Relaxed structures: Pt2Cu3

Films of Pt2Cu3 were cut with (001) or (110) faces. Each has the bulk's composition, and bare surfaces. Indices refer to the conventional cell of the ordered crystal (P42/m). On the cubic axes of the simpler crystal in which Cu and Pt aren't told apart, (001) is of the type {100} and (110) is of the type {210}. The in-plane lattice was held at the bulk's, and all atoms relaxed.

The (001) surface of Pt2Cu3 (P42/m), 7.6 Å film, relaxed in r2SCAN:
20
Lattice="5.8394 0 0 0 5.8394 0 0 0 18.7352" pbc="T T F"
Cu 2.92 0 6.55
Pt 5.227 1.288 6.514
Pt 0.612 4.551 6.514
Cu 1.812 2.335 6.589
Cu 4.028 3.504 6.589
Pt 1.244 0.609 8.379
Cu 3.516 1.812 8.425
Cu 0 2.92 8.442
Cu 2.323 4.027 8.425
Pt 4.595 5.231 8.379
Cu 2.92 0 10.293
Cu 1.812 2.323 10.31
Cu 4.027 3.516 10.31
Pt 5.231 1.244 10.356
Pt 0.609 4.595 10.356
Cu 3.504 1.812 12.146
Cu 2.335 4.028 12.146
Pt 1.288 0.612 12.221
Cu 0 2.92 12.185
Pt 4.551 5.227 12.221

The (001) surface of Pt2Cu3 (P42/m), 7.6 Å film, relaxed in PBEsol:
20
Lattice="5.8112 0 0 0 5.8112 0 0 0 18.7352" pbc="T T F"
Pt 5.211 1.272 6.527
Pt 0.601 4.539 6.527
Cu 2.906 0 6.561
Cu 1.801 2.323 6.597
Cu 4.01 3.488 6.597
Pt 1.237 0.602 8.388
Cu 3.5 1.804 8.427
Cu 0 2.906 8.442
Cu 2.311 4.007 8.427
Pt 4.574 5.209 8.388
Cu 2.906 0 10.293
Pt 5.209 1.237 10.347
Cu 1.804 2.311 10.308
Cu 4.007 3.5 10.308
Pt 0.602 4.574 10.347
Cu 3.488 1.801 12.138
Cu 2.323 4.01 12.138
Pt 1.272 0.601 12.208
Cu 0 2.906 12.174
Pt 4.539 5.211 12.208

The (001) surface of Pt2Cu3 (P42/m), 7.6 Å film, relaxed in r2SCAN+SOC:
20
Lattice="5.8409 0 0 0 5.8409 0 0 0 18.7352" pbc="T T F"
Pt 5.232 1.278 6.52
Pt 0.609 4.562 6.52
Cu 2.92 0 6.554
Cu 1.807 2.341 6.592
Cu 4.034 3.5 6.592
Pt 1.242 0.607 8.382
Cu 3.514 1.811 8.425
Cu 0 2.92 8.44
Cu 2.327 4.03 8.425
Pt 4.599 5.234 8.382
Cu 2.92 0 10.295
Cu 1.811 2.327 10.31
Cu 4.03 3.514 10.31
Pt 5.234 1.242 10.354
Pt 0.607 4.599 10.354
Cu 3.5 1.807 12.143
Cu 2.341 4.034 12.143
Pt 1.278 0.609 12.215
Cu 0 2.92 12.181
Pt 4.562 5.232 12.215

The (110) surface of Pt2Cu3 (P42/m), 8.2 Å film, relaxed in r2SCAN:
20
Lattice="3.8402 0 0 0 8.2582 0 0 0 20.5244" pbc="T T F"
Pt 1.92 1.265 6.724
Cu 0 5.4 6.662
Cu 1.92 3.73 7.365
Pt 0 7.818 7.408
Cu 1.92 6.201 8.089
Cu 0 2.07 8.194
Pt 0 4.556 8.952
Cu 1.92 0.317 9.085
Pt 1.92 2.769 9.852
Cu 0 7.064 9.862
Cu 0 1.194 10.662
Pt 1.92 5.489 10.672
Cu 1.92 7.941 11.439
Pt 0 3.702 11.572
Cu 0 6.188 12.33
Cu 1.92 2.057 12.435
Pt 0 0.44 13.117
Cu 1.92 4.528 13.159
Pt 1.92 6.994 13.8
Cu 0 2.858 13.863

The (110) surface of Pt2Cu3 (P42/m), 8.2 Å film, relaxed in PBEsol:
20
Lattice="3.8202 0 0 0 8.2182 0 0 0 20.5244" pbc="T T F"
Pt 1.91 1.252 6.74
Cu 0 5.369 6.677
Cu 1.91 3.713 7.373
Pt 0 7.781 7.42
Cu 1.91 6.171 8.103
Cu 0 2.062 8.202
Pt 0 4.537 8.966
Cu 1.91 0.317 9.091
Pt 1.91 2.765 9.85
Cu 0 7.028 9.868
Cu 0 1.19 10.656
Pt 1.91 5.453 10.674
Cu 1.91 7.901 11.434
Pt 0 3.682 11.559
Cu 0 6.156 12.322
Cu 1.91 2.047 12.421
Pt 0 0.437 13.104
Cu 1.91 4.505 13.152
Cu 0 2.849 13.848
Pt 1.91 6.966 13.784

The (110) surface of Pt2Cu3 (P42/m), 8.2 Å film, relaxed in r2SCAN+SOC:
20
Lattice="3.8345 0 0 0 8.2603 0 0 0 20.5244" pbc="T T F"
Pt 1.917 1.26 6.721
Cu 0 5.407 6.662
Cu 1.917 3.729 7.361
Pt 0 7.825 7.402
Cu 1.917 6.205 8.09
Cu 0 2.071 8.193
Pt 0 4.555 8.953
Cu 1.917 0.32 9.086
Pt 1.917 2.776 9.854
Cu 0 7.064 9.858
Cu 0 1.196 10.667
Pt 1.917 5.484 10.67
Cu 1.917 7.94 11.439
Pt 0 3.705 11.572
Cu 0 6.189 12.332
Cu 1.917 2.055 12.435
Pt 0 0.435 13.122
Cu 1.917 4.532 13.163
Pt 1.917 7 13.803
Cu 0 2.853 13.862
